Relaxed structures from a DFT study of Fe on Ge's site in GeO2 (P3121)

They can include metastable forms and reference structures, such as a clean host or a free molecule. Learned potentials proposed many of the starting structures, and made any amorphous part.

A periodic cell (FeGe23O48, charge -2), relaxed in r2SCAN:
72
Lattice="-4.9875 -8.6387 0 -9.9751 0 0 0 0 -11.3487" pbc="T T T"
Ge -11.094 -2.007 -11.301
Ge -6.187 -1.746 -11.281
O -4.263 -4.502 -10.959
O -6.83 -0.189 -10.866
O -9.228 -4.698 -10.829
O -1.728 -0.416 -10.846
O -8.755 -7.313 -9.956
O -13.865 -7.119 -10.004
O -11.296 -3.081 -9.912
O -6.305 -2.889 -9.918
Ge -5.248 -4.231 -9.515
Ge -2.732 -0.003 -9.456
Fe -12.922 -8.552 -9.418
Ge -10.238 -4.406 -9.393
O -11.259 -5.772 -8.968
O -6.304 -5.562 -9.002
O -8.761 -1.473 -8.984
O -3.765 -1.33 -8.95
O -6.698 -8.232 -8.077
O -4.222 -3.95 -8.086
O -11.782 -8.454 -7.952
O -9.245 -4.073 -7.974
Ge -11.122 -6.893 -7.587
Ge -6.08 -6.643 -7.624
Ge -8.549 -2.469 -7.589
Ge -3.591 -2.398 -7.554
O -9.42 -7.029 -7.081
O -4.422 -6.902 -7.102
O -1.912 -2.635 -7.068
O -6.897 -2.78 -7.008
O -11.88 -6.05 -6.192
O -6.924 -6.02 -6.197
O -9.356 -1.79 -6.128
O -4.406 -1.706 -6.144
Ge -8.6 -6.28 -5.717
Ge -13.553 -6.248 -5.696
Ge -11.037 -1.963 -5.669
Ge -6.101 -1.929 -5.69
O -9.204 -4.713 -5.183
O -4.212 -4.681 -5.18
O -6.712 -0.362 -5.16
O -1.713 -0.396 -5.181
O -13.787 -7.324 -4.306
O -8.757 -7.326 -4.293
O -11.269 -3.018 -4.263
O -6.264 -2.947 -4.242
Ge -10.218 -4.349 -3.786
Ge -5.242 -4.302 -3.787
Ge -7.752 -0.004 -3.779
Ge -2.741 -0.024 -3.789
O -11.25 -5.697 -3.328
O -6.317 -5.626 -3.332
O -8.796 -1.334 -3.277
O -3.785 -1.342 -3.276
O -11.741 -8.268 -2.37
O -6.719 -8.267 -2.391
O -9.204 -3.973 -2.384
O -4.25 -3.938 -2.373
Ge -11.114 -6.7 -1.868
Ge -6.089 -6.686 -1.93
Ge -8.578 -2.399 -1.875
Ge -3.667 -2.364 -1.826
O -4.396 -6.828 -1.504
O -9.426 -6.939 -1.405
O -6.914 -2.583 -1.353
O -1.986 -2.636 -1.36
O -11.927 -5.856 -0.559
O -6.919 -6.019 -0.514
O -9.445 -1.745 -0.489
O -4.49 -1.59 -0.477
Ge -8.591 -6.25 -0.007
Ge -3.633 -6.12 -0.042

A periodic cell (FeGe23O48, charge -2, atomic moments summing to 4.1 μB), relaxed in r2SCAN:
72
Lattice="-4.9875 -8.6387 0 -9.9751 0 0 0 0 -11.3487" pbc="T T T"
Ge -8.59 -6.242 -11.347
Ge -3.648 -6.205 -11.329
Ge -11.067 -1.98 -11.317
O -4.274 -4.589 -10.935
O -1.721 -0.398 -10.856
O -6.751 -0.284 -10.931
O -9.218 -4.681 -10.824
O -6.294 -2.909 -9.96
O -8.758 -7.308 -9.947
O -13.905 -7.187 -9.931
O -11.317 -3.064 -9.94
Ge -7.713 -8.637 -9.458
Ge -5.265 -4.258 -9.506
Fe -12.84 -8.634 -9.446
Ge -10.25 -4.373 -9.411
O -11.273 -5.724 -8.955
O -6.328 -5.57 -8.974
O -8.916 -1.451 -8.983
O -3.769 -1.326 -8.965
O -6.699 -8.241 -8.065
O -4.234 -3.953 -8.091
O -11.726 -8.344 -7.975
O -9.263 -4.045 -7.98
Ge -6.069 -6.659 -7.603
Ge -8.629 -2.432 -7.588
Ge -3.602 -2.395 -7.567
Ge -11.085 -6.799 -7.546
O -9.383 -6.963 -7.072
O -4.405 -6.921 -7.087
O -6.945 -2.677 -7.081
O -1.93 -2.638 -7.062
O -11.874 -6.003 -6.151
O -6.891 -6.003 -6.171
O -4.442 -1.698 -6.173
O -9.39 -1.749 -6.125
Ge -13.554 -6.235 -5.683
Ge -8.569 -6.243 -5.685
Ge -11.071 -1.952 -5.658
Ge -6.132 -1.921 -5.712
O -9.2 -4.684 -5.156
O -4.224 -4.663 -5.202
O -6.732 -0.351 -5.178
O -1.731 -0.376 -5.184
O -13.788 -7.301 -4.283
O -8.766 -7.303 -4.275
O -11.286 -3.012 -4.255
O -6.3 -2.969 -4.288
Ge -12.748 -8.637 -3.783
Ge -10.236 -4.344 -3.764
Ge -5.253 -4.301 -3.805
Ge -2.75 -0.007 -3.784
O -11.282 -5.676 -3.283
O -6.304 -5.635 -3.319
O -3.778 -1.351 -3.298
O -8.797 -1.339 -3.291
O -11.727 -8.284 -2.383
O -6.722 -8.271 -2.383
O -9.216 -3.974 -2.364
O -4.228 -3.961 -2.405
Ge -11.124 -6.714 -1.85
Ge -6.086 -6.693 -1.913
Ge -8.571 -2.401 -1.886
Ge -3.595 -2.402 -1.878
O -9.433 -6.94 -1.389
O -4.404 -6.893 -1.446
O -6.892 -2.628 -1.412
O -1.917 -2.647 -1.391
O -11.94 -5.952 -0.488
O -6.917 -6.007 -0.505
O -9.406 -1.716 -0.487
O -4.408 -1.667 -0.498
Ge -6.11 -1.828 -0.017

A periodic cell (FeGe23O48, atomic moments summing to 3.8 μB), relaxed in r2SCAN:
72
Lattice="-4.9875 -8.6387 0 -9.9751 0 0 0 0 -11.3487" pbc="T T T"
Ge -11.093 -1.945 -11.338
O -9.215 -4.683 -10.858
O -4.221 -4.607 -10.894
O -6.898 -0.395 -10.938
O -1.735 -0.37 -10.848
O -8.792 -7.311 -9.956
O -13.62 -7.157 -9.929
O -11.24 -2.981 -9.913
O -6.29 -2.981 -9.942
Ge -7.749 -8.637 -9.459
Ge -5.23 -4.3 -9.472
Fe -7.818 -0.002 -9.457
Ge -10.218 -4.338 -9.444
O -11.278 -5.657 -8.975
O -6.25 -5.658 -9.003
O -8.629 -1.486 -8.984
O -3.798 -1.33 -8.963
O -6.729 -8.265 -8.065
O -4.227 -3.955 -8.058
O -11.885 -8.246 -7.977
O -9.21 -4.032 -8.021
Ge -11.158 -6.699 -7.553
Ge -6.107 -6.691 -7.577
Ge -3.6 -2.388 -7.561
Ge -8.546 -2.479 -7.524
O -9.483 -6.987 -7.073
O -4.447 -6.925 -7.056
O -1.922 -2.615 -7.085
O -6.88 -2.699 -7.017
O -6.966 -6.005 -6.198
O -11.94 -5.95 -6.155
O -9.397 -1.713 -6.178
O -4.41 -1.693 -6.151
Ge -8.632 -6.271 -5.7
Ge -3.628 -6.23 -5.655
Ge -11.075 -1.926 -5.683
Ge -6.078 -1.93 -5.645
O -9.237 -4.69 -5.21
O -4.27 -4.666 -5.167
O -6.727 -0.36 -5.184
O -1.722 -0.356 -5.187
O -13.777 -7.306 -4.264
O -8.778 -7.314 -4.28
O -11.282 -2.982 -4.281
O -6.287 -2.955 -4.222
Ge -7.727 -8.636 -3.785
Ge -10.253 -4.329 -3.813
Ge -5.264 -4.306 -3.753
Ge -7.745 0 -3.784
O -11.272 -5.683 -3.345
O -6.29 -5.655 -3.284
O -8.786 -1.334 -3.302
O -3.785 -1.325 -3.292
O -11.716 -8.278 -2.384
O -6.713 -8.278 -2.381
O -9.259 -3.97 -2.398
O -4.249 -3.944 -2.356
Ge -11.066 -6.709 -1.922
Ge -6.087 -6.712 -1.882
Ge -8.613 -2.409 -1.91
Ge -3.641 -2.363 -1.869
O -9.397 -6.947 -1.418
O -4.41 -6.929 -1.385
O -6.949 -2.693 -1.411
O -1.977 -2.632 -1.367
O -6.911 -6.025 -0.48
O -11.869 -5.945 -0.547
O -9.432 -1.715 -0.509
O -4.494 -1.644 -0.499
Ge -8.59 -6.251 -0.007
Ge -3.559 -6.163 -0.038
Ge -6.167 -1.94 -0.015

A periodic cell (FeGe23O48, charge +2, atomic moments summing to 1.9 μB), relaxed in r2SCAN:
72
Lattice="-4.9875 -8.6387 0 -9.9751 0 0 0 0 -11.3487" pbc="T T T"
O -9.243 -4.679 -10.907
O -1.759 -0.319 -10.864
O -4.19 -4.721 -10.776
O -6.744 -0.433 -10.761
O -13.645 -7.382 -9.964
O -8.825 -7.304 -9.941
O -6.312 -3.052 -9.936
O -11.248 -2.903 -9.935
Ge -10.241 -4.272 -9.523
Fe -7.697 -0.004 -9.459
Ge -2.789 0 -9.458
Ge -5.255 -4.366 -9.392
O -6.26 -5.737 -8.98
O -11.301 -5.581 -8.976
O -3.83 -1.34 -8.978
O -8.662 -1.259 -8.948
O -11.73 -8.205 -8.162
O -9.174 -3.918 -8.141
O -6.753 -8.318 -8.049
O -4.26 -3.961 -8.006
Ge -11.064 -6.566 -7.551
Ge -3.606 -2.383 -7.566
Ge -6.121 -6.76 -7.538
Ge -8.57 -2.436 -7.462
O -4.429 -6.956 -7.077
O -9.422 -6.928 -7.095
O -6.881 -2.565 -7.072
O -1.93 -2.633 -7.09
O -6.937 -6.012 -6.165
O -4.401 -1.672 -6.155
O -9.454 -1.624 -6.202
O -11.939 -6.039 -6.144
Ge -8.601 -6.251 -5.656
Ge -3.652 -6.255 -5.652
Ge -1.158 -1.904 -5.681
Ge -6.054 -1.918 -5.623
O -9.268 -4.673 -5.239
O -4.246 -4.676 -5.163
O -6.743 -0.354 -5.202
O -1.771 -0.331 -5.197
O -8.821 -7.303 -4.262
O -11.28 -2.956 -4.274
O -6.303 -2.998 -4.255
O -13.782 -7.303 -4.245
Ge -7.768 -8.636 -3.784
Ge -10.249 -4.302 -3.807
Ge -5.262 -4.333 -3.759
Ge -7.747 0.001 -3.783
O -6.29 -5.68 -3.289
O -11.287 -5.639 -3.313
O -8.789 -1.338 -3.32
O -3.826 -1.336 -3.311
O -11.73 -8.283 -2.366
O -6.76 -8.303 -2.37
O -9.233 -3.962 -2.402
O -4.282 -3.959 -2.327
Ge -11.04 -6.719 -1.945
Ge -6.142 -6.734 -1.883
Ge -8.635 -2.386 -1.913
Ge -3.611 -2.383 -1.913
O -9.386 -6.965 -1.415
O -4.463 -7.016 -1.363
O -6.949 -2.607 -1.419
O -1.949 -2.629 -1.398
O -11.866 -6.075 -0.493
O -6.916 -6.01 -0.473
O -9.415 -1.685 -0.488
O -4.435 -1.695 -0.481
Ge -13.555 -6.204 -0.102
Ge -8.594 -6.258 -0.001
Ge -6.072 -2.071 -0.016
Ge -1.131 -1.879 -0.027

A periodic cell (FeGe23O48, charge -4), relaxed in r2SCAN:
72
Lattice="-4.9875 -8.6387 0 -9.9751 0 0 0 0 -11.3487" pbc="T T T"
Ge -8.627 -6.242 -11.344
Ge -1.211 -2.021 -11.305
Ge -6.299 -1.596 -11.167
O -4.365 -4.419 -11.012
O -1.794 -0.412 -10.862
O -9.256 -4.678 -10.829
O -6.855 -0.018 -10.729
O -4.061 -6.965 -9.998
O -8.768 -7.286 -9.921
O -11.349 -3.093 -9.899
O -6.378 -2.809 -9.838
Ge -5.305 -4.17 -9.523
Ge -7.732 -8.625 -9.437
Ge -10.246 -4.389 -9.367
Fe -12.923 -8.227 -9.223
O -6.355 -5.506 -8.988
O -8.733 -1.252 -8.989
O -11.19 -5.812 -8.913
O -3.761 -1.323 -8.914
O -6.638 -8.234 -8.105
O -4.22 -3.953 -8.118
O -9.196 -3.931 -8.032
O -11.553 -8.621 -7.859
Ge -5.996 -6.643 -7.674
Ge -8.469 -2.327 -7.673
Ge -11.015 -7.002 -7.565
Ge -3.565 -2.418 -7.538
O -4.31 -6.946 -7.192
O -9.281 -7.009 -7.107
O -1.877 -2.684 -7.079
O -6.881 -2.795 -6.993
O -11.785 -6.127 -6.175
O -6.79 -6.067 -6.183
O -9.302 -1.733 -6.166
O -4.363 -1.738 -6.105
Ge -13.481 -6.298 -5.73
Ge -8.477 -6.313 -5.702
Ge -10.97 -1.996 -5.695
Ge -6.078 -1.93 -5.683
O -9.115 -4.75 -5.17
O -4.156 -4.729 -5.198
O -1.72 -0.464 -5.178
O -6.636 -0.374 -5.066
O -13.81 -7.384 -4.356
O -8.73 -7.371 -4.296
O -11.206 -3.066 -4.294
O -6.259 -2.993 -4.261
Ge -10.179 -4.416 -3.797
Ge -5.243 -4.368 -3.828
Ge -2.768 -0.118 -3.786
Ge -7.774 -0.038 -3.753
O -6.359 -5.678 -3.383
O -11.253 -5.745 -3.338
O -8.816 -1.395 -3.293
O -3.88 -1.377 -3.242
O -6.739 -8.339 -2.387
O -9.203 -4.029 -2.356
O -4.33 -3.981 -2.358
O -11.844 -8.27 -2.29
Ge -6.146 -6.727 -1.962
Ge -8.616 -2.428 -1.852
Ge -11.187 -6.695 -1.827
Ge -3.825 -2.384 -1.761
O -4.44 -6.821 -1.542
O -9.498 -6.96 -1.361
O -2.124 -2.658 -1.327
O -6.969 -2.504 -1.251
O -12.017 -5.777 -0.567
O -6.961 -6.023 -0.543
O -9.545 -1.751 -0.514
O -4.593 -1.526 -0.422
Ge -3.738 -6.057 -0.074

A periodic cell (FeGe23O48, charge -4, atomic moments summing to 3.8 μB), relaxed in r2SCAN:
72
Lattice="-4.9875 -8.6387 0 -9.9751 0 0 0 0 -11.3487" pbc="T T T"
Ge -3.701 -6.192 -11.298
Ge -11.041 -2.008 -11.291
O -4.303 -4.539 -10.967
O -6.67 -0.171 -10.985
O -1.701 -0.413 -10.863
O -9.249 -4.695 -10.806
O -6.304 -2.853 -9.977
O -8.739 -7.313 -9.945
O -14.056 -7.12 -9.905
O -11.353 -3.11 -9.934
Fe -12.843 -8.57 -9.46
Ge -5.29 -4.219 -9.53
Ge -2.698 -0.001 -9.461
Ge -10.272 -4.404 -9.373
O -6.374 -5.513 -8.974
O -8.991 -1.466 -9.031
O -3.736 -1.337 -8.971
O -11.276 -5.776 -8.92
O -6.68 -8.224 -8.067
O -4.25 -3.946 -8.106
O -9.275 -4.054 -7.957
O -11.646 -8.463 -7.907
Ge -6.042 -6.63 -7.636
Ge -8.648 -2.403 -7.638
Ge -3.591 -2.4 -7.563
Ge -11.071 -6.892 -7.529
O -9.343 -6.957 -7.078
O -4.38 -6.897 -7.104
O -6.963 -2.706 -7.104
O -1.918 -2.664 -7.051
O -6.855 -5.999 -6.174
O -4.436 -1.688 -6.175
O -11.836 -6.039 -6.134
O -9.365 -1.764 -6.108
Ge -6.152 -1.895 -5.764
Ge -13.531 -6.232 -5.686
Ge -8.54 -6.234 -5.689
Ge -11.047 -1.976 -5.644
O -4.192 -4.648 -5.212
O -1.719 -0.392 -5.182
O -6.73 -0.336 -5.162
O -9.194 -4.69 -5.137
O -13.819 -7.304 -4.291
O -8.76 -7.305 -4.282
O -6.302 -2.95 -4.326
O -11.292 -3.039 -4.237
Ge -5.253 -4.28 -3.83
Ge -7.792 -0.009 -3.785
Ge -2.748 -0.016 -3.788
Ge -10.24 -4.377 -3.738
O -6.317 -5.615 -3.343
O -8.828 -1.36 -3.292
O -3.775 -1.363 -3.293
O -11.297 -5.703 -3.247
O -11.765 -8.305 -2.375
O -6.719 -8.265 -2.386
O -4.223 -3.966 -2.419
O -9.193 -4.007 -2.348
Ge -6.089 -6.673 -1.931
Ge -8.548 -2.42 -1.885
Ge -3.578 -2.415 -1.867
Ge -11.167 -6.746 -1.798
O -4.403 -6.858 -1.467
O -9.456 -6.957 -1.379
O -1.892 -2.66 -1.385
O -6.856 -2.605 -1.422
O -6.932 -5.985 -0.522
O -11.979 -5.934 -0.457
O -9.382 -1.745 -0.478
O -4.376 -1.662 -0.49
Ge -8.601 -6.244 0.001
Ge -6.101 -1.743 -0.023

A periodic cell (FeGe23O48, charge -1, atomic moments summing to 4.8 μB), relaxed in r2SCAN:
72
Lattice="-4.9875 -8.6387 0 -9.9751 0 0 0 0 -11.3487" pbc="T T T"
Ge -3.649 -6.212 -11.33
Ge -11.068 -1.979 -11.318
O -4.272 -4.601 -10.926
O -1.722 -0.401 -10.855
O -6.737 -0.299 -10.933
O -9.222 -4.689 -10.828
O -8.752 -7.312 -9.951
O -6.286 -2.918 -9.961
O -13.898 -7.207 -9.941
O -11.305 -3.059 -9.942
Fe -12.823 -8.636 -9.457
Ge -7.709 -8.637 -9.458
Ge -5.258 -4.262 -9.501
Ge -10.245 -4.371 -9.413
O -11.27 -5.717 -8.956
O -6.316 -5.574 -8.972
O -8.904 -1.432 -8.974
O -3.761 -1.324 -8.964
O -6.706 -8.235 -8.064
O -4.235 -3.945 -8.088
O -11.726 -8.335 -7.981
O -9.259 -4.034 -7.988
Ge -6.077 -6.658 -7.599
Ge -8.632 -2.425 -7.584
Ge -3.606 -2.389 -7.566
Ge -11.092 -6.79 -7.548
O -9.395 -6.955 -7.068
O -4.418 -6.915 -7.083
O -6.953 -2.677 -7.073
O -1.939 -2.632 -7.056
O -11.885 -6.007 -6.153
O -6.904 -6.005 -6.173
O -4.449 -1.701 -6.176
O -9.4 -1.754 -6.123
Ge -13.56 -6.241 -5.683
Ge -8.577 -6.244 -5.685
Ge -11.076 -1.955 -5.655
Ge -6.134 -1.929 -5.71
O -9.205 -4.688 -5.156
O -4.226 -4.673 -5.197
O -6.734 -0.363 -5.177
O -1.732 -0.381 -5.18
O -13.78 -7.308 -4.286
O -8.76 -7.302 -4.275
O -11.284 -3.014 -4.255
O -6.287 -2.972 -4.285
Ge -10.233 -4.34 -3.764
Ge -5.245 -4.301 -3.802
Ge -7.755 0 -3.784
Ge -2.745 -0.002 -3.785
O -11.273 -5.67 -3.283
O -6.294 -5.629 -3.314
O -8.789 -1.335 -3.285
O -3.768 -1.344 -3.296
O -11.729 -8.275 -2.387
O -6.725 -8.259 -2.386
O -9.218 -3.965 -2.368
O -4.221 -3.953 -2.408
Ge -11.125 -6.71 -1.855
Ge -6.092 -6.686 -1.911
Ge -8.573 -2.398 -1.884
Ge -3.59 -2.396 -1.882
O -9.441 -6.938 -1.388
O -4.415 -6.887 -1.442
O -6.899 -2.632 -1.412
O -1.918 -2.64 -1.391
O -11.946 -5.961 -0.494
O -6.93 -6.008 -0.511
O -9.409 -1.72 -0.487
O -4.41 -1.681 -0.502
Ge -8.597 -6.247 0.001
Ge -6.106 -1.845 -0.02

A periodic cell (FeGe23O48, charge +1, atomic moments summing to 2.9 μB), relaxed in r2SCAN:
72
Lattice="-4.9875 -8.6387 0 -9.9751 0 0 0 0 -11.3487" pbc="T T T"
Ge -6.107 -1.957 -11.329
Ge -1.13 -1.919 -11.346
O -9.229 -4.68 -10.879
O -1.752 -0.349 -10.854
O -4.217 -4.637 -10.842
O -6.785 -0.343 -10.824
O -13.629 -7.287 -10.028
O -8.811 -7.307 -9.954
O -11.247 -2.951 -9.914
O -6.301 -2.985 -9.917
Ge -10.237 -4.32 -9.48
Fe -7.766 -0.003 -9.457
Ge -2.78 0.001 -9.459
Ge -5.249 -4.319 -9.435
O -11.292 -5.652 -8.999
O -6.257 -5.69 -9.003
O -3.818 -1.335 -8.966
O -8.641 -1.354 -8.882
O -11.77 -8.298 -8.091
O -6.746 -8.286 -8.06
O -9.203 -4.004 -8.074
O -4.243 -3.959 -8.035
Ge -11.099 -6.681 -7.588
Ge -6.119 -6.719 -7.568
Ge -3.605 -2.388 -7.56
Ge -8.565 -2.49 -7.47
O -9.444 -6.977 -7.093
O -4.441 -6.941 -7.085
O -1.93 -2.628 -7.08
O -6.889 -2.68 -7.019
O -11.934 -6.045 -6.183
O -6.956 -6.006 -6.191
O -9.426 -1.7 -6.161
O -4.412 -1.69 -6.15
Ge -8.621 -6.262 -5.686
Ge -3.634 -6.254 -5.671
Ge -1.135 -1.92 -5.671
Ge -6.071 -1.942 -5.627
O -9.25 -4.68 -5.23
O -4.24 -4.68 -5.167
O -6.741 -0.371 -5.195
O -1.756 -0.347 -5.193
O -13.779 -7.31 -4.269
O -8.804 -7.306 -4.276
O -11.284 -2.969 -4.263
O -6.281 -2.982 -4.221
Ge -7.756 -8.635 -3.786
Ge -10.236 -4.306 -3.807
Ge -5.248 -4.329 -3.758
Ge -7.745 0 -3.784
O -11.266 -5.656 -3.345
O -6.292 -5.667 -3.301
O -8.788 -1.33 -3.296
O -3.81 -1.332 -3.298
O -11.729 -8.266 -2.373
O -6.747 -8.287 -2.376
O -9.229 -3.957 -2.397
O -4.264 -3.952 -2.335
Ge -11.058 -6.697 -1.94
Ge -6.12 -6.718 -1.894
Ge -8.62 -2.385 -1.893
Ge -3.63 -2.37 -1.883
O -9.398 -6.949 -1.42
O -4.437 -6.942 -1.403
O -6.944 -2.597 -1.381
O -1.967 -2.632 -1.375
O -11.876 -5.964 -0.546
O -6.917 -6.013 -0.486
O -9.426 -1.699 -0.478
O -4.456 -1.649 -0.481
Ge -3.578 -6.153 -0.093
Ge -8.594 -6.252 -0.009

A periodic cell (FeGe53O108, atomic moments summing to 3.8 μB), relaxed in r2SCAN:
162
Lattice="7.4813 -4.3193 -11.3487 0 8.6387 -11.3487 7.4813 4.3193 11.3487" pbc="T T T"
O 8.048 2.599 -17.522
Ge 6.37 2.385 -17.026
O 5.739 3.955 -16.54
O 6.176 1.33 -15.623
O 3.674 5.642 -15.629
O 8.655 5.659 -15.612
Ge 7.218 -0.001 -15.131
Ge 4.722 4.316 -15.138
Ge 9.697 4.325 -15.132
O 8.659 2.99 -14.646
O 6.154 7.319 -14.634
O 11.156 7.315 -14.632
O 8.229 0.365 -13.73
O 5.723 4.688 -13.731
O 10.7 4.686 -13.724
Ge 8.855 1.936 -13.241
Ge 6.331 6.261 -13.228
Ge 11.335 6.252 -13.234
O 5.547 1.696 -12.754
O 3.028 5.97 -12.772
O 8.006 6.023 -12.74
O 8.036 2.637 -11.841
O 10.515 6.946 -11.832
O 5.496 6.953 -11.834
Ge 6.363 2.396 -11.352
Ge 3.815 6.692 -11.364
Ge 11.351 2.387 -11.343
Ge 8.841 6.709 -11.343
O 8.227 -0.297 -10.882
O 5.731 3.963 -10.867
O 10.72 3.957 -10.857
O 3.091 8.243 -10.938
O 8.207 8.277 -10.859
O 13.223 8.263 -10.85
O 8.81 -2.846 -9.926
O 6.168 1.342 -9.945
O 11.163 1.328 -9.942
O 13.667 5.645 -9.929
O 3.676 5.652 -9.944
O 8.661 5.651 -9.94
Ge 7.22 0.017 -9.463
Ge 4.721 4.325 -9.463
Ge 9.706 4.321 -9.456
Fe 2.167 8.637 -9.457
Ge 7.195 8.638 -9.457
Ge 12.199 8.639 -9.457
O 6.185 -1.326 -8.984
O 3.682 2.991 -8.971
O 8.667 2.988 -8.967
O 1.331 7.163 -8.986
O 6.155 7.309 -8.961
O 11.163 7.306 -8.967
O 8.224 0.369 -8.054
O 5.732 4.681 -8.058
O 10.719 4.683 -8.054
O 8.207 9 -8.056
O 13.223 9.014 -8.065
O 3.092 9.033 -7.978
Ge 6.357 -2.369 -7.567
Ge 3.869 1.931 -7.569
Ge 8.859 1.935 -7.561
Ge 6.358 6.248 -7.562
Ge 11.351 6.249 -7.563
Ge 1.412 6.165 -7.532
O 8.022 -2.608 -7.065
O 5.543 1.697 -7.077
O 10.533 1.697 -7.072
O 8.034 6.013 -7.08
O 13.028 6.016 -7.08
O 3.076 5.947 -7.022
O 5.524 -1.686 -6.169
O 3.046 2.618 -6.165
O 8.037 2.628 -6.16
O 13.028 2.622 -6.158
O 5.55 6.949 -6.154
O 10.53 6.945 -6.163
O 10.508 -1.653 -6.142
Ge 3.853 -1.933 -5.678
Ge 8.837 -1.914 -5.662
Ge 1.373 2.382 -5.672
Ge 6.361 2.394 -5.675
Ge 11.354 2.388 -5.669
Ge 8.855 6.705 -5.677
Ge 3.883 6.708 -5.646
O 3.218 -0.367 -5.19
O 8.201 -0.349 -5.173
O 0.748 3.954 -5.184
O 5.736 3.966 -5.191
O 10.721 3.957 -5.185
O 3.236 8.275 -5.178
O 8.216 8.272 -5.195
O 1.177 1.329 -4.266
O 6.158 1.346 -4.266
O 11.162 1.336 -4.263
O 8.666 5.65 -4.273
O 6.153 9.957 -4.279
O 3.689 5.659 -4.24
Ge 2.215 -0.006 -3.781
Ge 7.195 0.015 -3.768
Ge 12.203 0.003 -3.776
Ge 4.73 4.319 -3.782
Ge 9.708 4.319 -3.783
Ge 7.195 8.624 -3.797
O 3.689 2.979 -3.323
O 8.666 2.989 -3.292
O 13.658 2.989 -3.289
O 6.159 7.292 -3.298
O 11.163 7.302 -3.301
O 8.655 11.618 -3.3
O 3.237 0.363 -2.388
O 8.216 0.368 -2.371
O 13.22 0.364 -2.374
O 5.736 4.672 -2.374
O 10.721 4.681 -2.381
O 8.201 8.988 -2.393
Ge 3.882 1.93 -1.918
Ge 8.855 1.934 -1.887
Ge 13.852 1.933 -1.886
Ge 6.361 6.244 -1.89
Ge 11.354 6.25 -1.895
Ge 8.837 10.552 -1.902
O 0.566 1.718 -1.389
O 5.549 1.689 -1.41
O 10.53 1.693 -1.401
O 3.046 6.019 -1.398
O 8.037 6.01 -1.404
O 5.524 10.323 -1.395
O 8.034 2.625 -0.484
O 13.028 2.622 -0.484
O 3.077 2.689 -0.54
O 5.543 6.94 -0.487
O 10.533 6.94 -0.491
O 8.023 11.246 -0.498
Ge 6.358 2.39 -0.002
Ge 11.351 2.389 -0.002
Ge 1.412 2.471 -0.031
Ge 8.859 6.703 -0.003
Ge 6.358 11.007 0.003
O 5.732 3.957 0.493
O 10.718 3.955 0.488
O 8.224 8.269 0.489
O 6.154 1.328 1.396
O 11.162 1.333 1.402
O 8.667 5.649 1.402
Ge 4.721 4.313 1.898
Ge 9.706 4.317 1.891
Ge 7.219 8.62 1.898
O 3.675 2.986 2.379
O 8.662 2.986 2.376
O 6.168 7.295 2.381
O 5.73 4.674 3.302
O 10.72 4.681 3.291
O 8.226 8.934 3.318
Ge 3.814 1.945 3.799
Ge 8.84 1.929 3.78
Ge 6.362 6.242 3.788
O 5.494 1.684 4.27
O 10.514 1.691 4.268
O 8.035 6 4.278
O 8.005 2.614 5.176
Ge 6.329 2.377 5.663
O 5.722 3.951 6.166
